Crystal record: MoWCr2Si8 (P-1)

MoWCr2Si8 was built from WCrSi4 (C2/m; itself made from WSi2 by substitution) by replacing 50% of the W by Mo in an ordered pattern.

The geometry is from PBEsol (420 eV cutoff) under symmetry constraints. Values from the machine-learned potential MACE-MPA-0 and r2SCAN+rVV10 follow a separate relaxation.

Computing times, on virtual CPUs of a shared Intel Xeon (Granite Rapids) server
Method | k-points | One run
PBEsol | 7×5×5 | 2.4 min on 1 CPU
r2SCAN+rVV10 | 7×5×5 | 80 s on 1 CPU
MACE-MPA-0 | n/a | under 1 s on 1 CPU
One run is the wall time to compute the 12-atom cell from scratch, at fixed geometry with those k-points, plus any analysis of its bands, orbitals and charges, which differs between methods.

The density of states is a broadened average over interpolated bands, and can be 20% or more from the value at the Fermi level itself. The properties listed below are for a state with no moment on Cr.

Method | Formation energy (eV/atom) | Volume per atom (Å³) | Bulk modulus (GPa) | Density of states within 0.4 eV of E_F (states/eV per atom)
PBEsol | −0.481 | 12.52 | n/a | 0.17
MACE-MPA-0 | −0.348 | 12.89 | 231 | n/a
r2SCAN+rVV10 | −0.333 | 12.50 | n/a | 0.11

It has no band gap in PBEsol.

At 0 K, MACE-MPA-0 finds no imaginary vibration in a supercell of 24 atoms.

The crystal is triclinic (P-1). Its primitive cell in POSCAR format:
MoWCr2Si8
1.0
4.1376 -1.5683 0.0177
1.7605 1.5682 5.796
-4.1376 -4.7049 -0.0176
Si Cr Mo W
8 2 1 1
Direct
0.4244 0.1596 0.9125
0.9231 0.1603 0.4116
0.8339 0.3228 0.8303
0.3331 0.3229 0.3292
0.1669 0.6771 0.1708
0.6661 0.6772 0.6697
0.5769 0.8397 0.0884
0.0756 0.8404 0.5875
0 0.0004 0.0004
0.5 0.9996 0.4996
0.75 0.5 0.25
0.25 0.5 0.75